Relaxed structures: GaAlInP3

In GaAlInP3, one Al atom in 4 was replaced by Mg, Zn or Hg. All runs used one cell of 24 atoms, in which the atoms and the lattice relaxed.

Mg substituting for Al in GaAlInP3 (P3m1), 1 in 4, relaxed in PBEsol:
{"group": "P3m1", "cell": {"a": 7.92, "c": 9.787}, "sites": [["Al", "3d", 0.5022, 0.0043, 0.6631], ["Ga", "1c", "2/3", "1/3", 0.3458], ["Ga", "3d", 0.1663, 0.3326, 0.3379], ["In", "1b", "1/3", "2/3", 0.9895], ["In", "3d", 0.3368, 0.1684, 0.9962], ["Mg", "1a", 0, 0, 0.6603], ["P", "1a", 0, 0, 0.4058], ["P", "1b", "1/3", "2/3", 0.732], ["P", "1c", "2/3", "1/3", 0.1065], ["P", "3d", 0.0013, 0.5006, 0.4186], ["P", "3d", 0.1681, 0.3361, 0.097], ["P", "3d", 0.344, 0.172, 0.7407]]}

Zn substituting for Al in GaAlInP3 (P3m1), 1 in 4, relaxed in PBEsol:
{"group": "P3m1", "cell": {"a": 7.869, "c": 9.74}, "sites": [["Al", "3d", 0.502, 0.0041, 0.663], ["Ga", "1c", "2/3", "1/3", 0.343], ["Ga", "3d", 0.1651, 0.3302, 0.3409], ["In", "1b", "1/3", "2/3", 0.9937], ["In", "3d", 0.3348, 0.1674, 0.9923], ["P", "1a", 0, 0, 0.4193], ["P", "1b", "1/3", "2/3", 0.7346], ["P", "1c", "2/3", "1/3", 0.1021], ["P", "3d", 0.0009, 0.5004, 0.4183], ["P", "3d", 0.1666, 0.3331, 0.0992], ["P", "3d", 0.3306, 0.1653, 0.7352], ["Zn", "1a", 0, 0, 0.6603]]}

Hg substituting for Al in GaAlInP3 (P3m1), 1 in 4, relaxed in PBEsol:
{"group": "P3m1", "cell": {"a": 7.921, "c": 9.797}, "sites": [["Al", "3d", 0.5009, 0.0018, 0.6617], ["Ga", "1c", "2/3", "1/3", 0.3455], ["Ga", "3d", 0.1669, 0.3338, 0.3371], ["Hg", "1a", 0, 0, 0.658], ["In", "1b", "1/3", "2/3", 0.9913], ["In", "3d", 0.3369, 0.1684, 0.9982], ["P", "1a", 0, 0, 0.4036], ["P", "1b", "1/3", "2/3", 0.7335], ["P", "1c", "2/3", "1/3", 0.1067], ["P", "3d", 0.0011, 0.5005, 0.4181], ["P", "3d", 0.168, 0.336, 0.0965], ["P", "3d", 0.3468, 0.1734, 0.7422]]}
